Relaxed structures: WO3

A uniaxial stress strained WO3 along [110]. Positive strain is tensile. The atoms and the rest of the lattice relaxed, so that the only stress is the imposed one.

WO3 (P4/ncc), -3% uniaxial strain along [110], relaxed in PBEsol (VASP):
{"group": "Ccce", "origin": 2, "cell": {"a": 7.232, "b": 7.337, "c": 7.887}, "sites": [["O", "8e", 0.1897, 0.25, 0.75], ["O", "8f", 0, 0.0619, 0.25], ["O", "8h", 0.25, 0, 0.0085], ["W", "8h", 0.25, 0, 0.2847]]}

WO3 (P4/ncc), -1.5% uniaxial strain along [110], relaxed in PBEsol (VASP):
{"group": "Ccce", "origin": 2, "cell": {"a": 7.344, "b": 7.39, "c": 7.857}, "sites": [["O", "8e", 0.1979, 0.25, 0.75], ["O", "8f", 0, 0.0526, 0.25], ["O", "8h", 0.25, 0, 0.0075], ["W", "8h", 0.25, 0, 0.2824]]}

WO3 (P4/ncc), +1.5% uniaxial strain along [110], relaxed in PBEsol (VASP):
{"group": "Ccce", "origin": 2, "cell": {"a": 7.527, "b": 7.568, "c": 7.805}, "sites": [["O", "8e", 0.229, 0.25, 0.75], ["O", "8f", 0, 0.0212, 0.25], ["O", "8h", 0.25, 0, 0.4944], ["W", "8h", 0.25, 0, 0.2219]]}

WO3 (P4/ncc), +3% uniaxial strain along [110], relaxed in PBEsol (VASP):
{"group": "Ccce", "origin": 2, "cell": {"a": 7.558, "b": 7.679, "c": 7.772}, "sites": [["O", "8e", 0.2499, 0.25, 0.75], ["O", "8f", 0, 0.0001, 0.25], ["O", "8h", 0.25, 0, 0.4955], ["W", "8h", 0.25, 0, 0.2246]]}

WO3 (P4/ncc), +3% uniaxial strain along [110], other dimensions held, relaxed in PBEsol (VASP):
{"group": "Ccce", "origin": 2, "cell": {"a": 7.456, "b": 7.679, "c": 7.832}, "sites": [["O", "8e", 0.2391, 0.25, 0.75], ["O", "8f", 0, 0.0114, 0.25], ["O", "8h", 0.25, 0, 0.4946], ["W", "8h", 0.25, 0, 0.2211]]}
